TiWCu (P3m1)

This crystal was built from TiWMo (P3m1; itself made from W by substitution) by replacing Mo by Cu.

Method
The geometry is from PBE (our DFT code, 420 eV cutoff) under symmetry constraints. Values from the machine-learned potential SevenNet-0, r2SCAN (our DFT code) and PBEsol (VASP) follow a separate relaxation.

Computing times, on virtual CPUs of a shared Intel Xeon (Granite Rapids) server
Method | k-points | One run
PBE (our DFT code) | 9×9×12 | 30 s on 1 CPU
PBEsol (VASP) | 9×9×12 | not given
r2SCAN (our DFT code) | 9×9×12 | 86 s on 1 CPU
SevenNet-0 | n/a | under 1 s on 1 CPU
One run is the wall time to compute the 3-atom cell from scratch, at fixed geometry with those k-points, plus any analysis of its bands, orbitals and charges, which differs between methods.

The density of states is a broadened average over interpolated bands, and can be 20% or more from the value at the Fermi level itself. The Fermi velocity is from interpolated bands, which at times puts it 10 to 20% too low.

Properties
Property | Method and value
Formation energy (eV/atom) | PBE gives 0.267, SevenNet-0 gives 0.013, r2SCAN gives 0.308, PBEsol gives 0.267
Volume per atom (Å³) | PBE gives 15.08, SevenNet-0 gives 14.66, r2SCAN gives 14.80, PBEsol gives 14.43
Bulk modulus (GPa) | PBE gives 165, SevenNet-0 gives 186
Density of states at E_F (states/eV per atom) | PBE gives 1.19, r2SCAN gives 1.06, PBEsol gives 1.10
Shear modulus (GPa) | PBE gives 39, SevenNet-0 gives 22
Debye temperature from elasticity (K) | PBE gives 260, SevenNet-0 gives 196
Highest phonon at Γ (cm⁻¹) | PBE gives 221, SevenNet-0 gives 224
Mean Fermi velocity (10⁵ m/s) | PBE gives 2.5, r2SCAN gives 2.7, PBEsol gives 2.6

It has no band gap in PBE, and the states at the Fermi level are mainly Ti d and W d.

Stability
At 0 K, PBE finds no imaginary vibration at the zone centre, though SevenNet-0 finds it unstable, with imaginary vibration in a supercell of 48 atoms (down to 42i cm⁻¹). In PBE it is unstable against its elements.

Structure
Trigonal, P3m1 (No. 156), with a = 4.539 Å, c = 2.536 Å
Ti 1a (0, 0, 0.943)
Cu 1c (2/3, 1/3, 0.687)
W 1b (1/3, 2/3, 0.370)